Relaxed structures: Ni2CuSn

In Ni2CuSn, every Cu atom was replaced by Mn, Pd, Ag or Au. Each began in the structure of Ni2CuSn, and the atoms and the lattice relaxed within its symmetry.

Ni2PdSn (Fm-3m), held on the lattice of Ni2CuSn, spin-polarized, relaxed in PBEsol (GPAW):
{"group": "Fm-3m", "cell": {"a": 5.897}, "sites": [["Ni", "8c", 0.25, 0.25, 0.25], ["Pd", "4a", 0, 0, 0], ["Sn", "4b", 0, 0, 0.5]]}
